Computed properties of BeCdGe2As4 (I-4)

BeCdGe2As4 was derived from CdGeAs2 (I-42d) by replacing 50% of the Cd by Be in an ordered pattern.

r2SCAN: meta-GGA DFT (VASP), gave the structure
HSE06: hybrid DFT (VASP), relaxed for itself
PBEsol: plane-wave DFT (GPAW), relaxed for itself

Computing times, on virtual CPUs of a shared Intel Xeon server
Method | k-points | One run
r2SCAN (VASP) | 6×6×6 | not given
r2SCAN (GPAW) | 6×6×6 | 5.9 min on 2 CPUs
PBEsol (GPAW) | 6×6×6 | 2.3 min on 2 CPUs
mBJ (VASP) | 6×6×6 | not given
LMBJ (VASP) | 6×6×6 | not given
HSE06 (VASP) | 3×3×3 | not given
One run is the wall time to compute the 8-atom cell from scratch, at fixed geometry with those k-points, plus any analysis of its bands, orbitals and charges, which differs between methods. Semilocal runs correct the energies, forces and stresses of HSE06 (VASP) for a coarse k-mesh, and a single run's time leaves them out.

The HSE06 k-mesh is coarse, which can put its gap about 0.1 eV off.

Property | Method and value
Band gap (eV) | r2SCAN gives 0.63, HSE06 gives 1.05, PBEsol gives 0.31
Formation energy (eV/atom) | r2SCAN gives −0.163, HSE06 gives −0.173, PBEsol gives −0.077
Volume per atom (Å³) | r2SCAN gives 22.48, HSE06 gives 22.38, PBEsol gives 22.25
Bulk modulus (GPa) | r2SCAN gives 69, PBEsol gives 68

In r2SCAN the gap is indirect; the valence edge is mainly As p; the conduction edge is mainly As p and Ge s.

At 0 K, PBEsol finds no imaginary vibration at the zone centre. Its r2SCAN energy of mixing from CdGeAs2 and BeGeAs2 in the I-42d structure is +39 meV/atom.

The crystal is tetragonal (I-4). Its primitive cell in JSON:
{"lattice_angstrom": [[-2.832, 2.832, 5.6051], [2.832, -2.832, 5.6051], [2.832, 2.832, -5.6051]], "species": ["Ge", "Ge", "As", "As", "As", "As", "Be", "Cd"], "fractional": [[0.25, 0.75, 0.5], [0.5, 0.5, 0.0], [0.6153, 0.5904, 0.4755], [0.4096, 0.8851, 0.0249], [0.1149, 0.1398, 0.5245], [0.8602, 0.3847, 0.9751], [0.75, 0.25, 0.5], [0.0, 0.0, 0.0]]}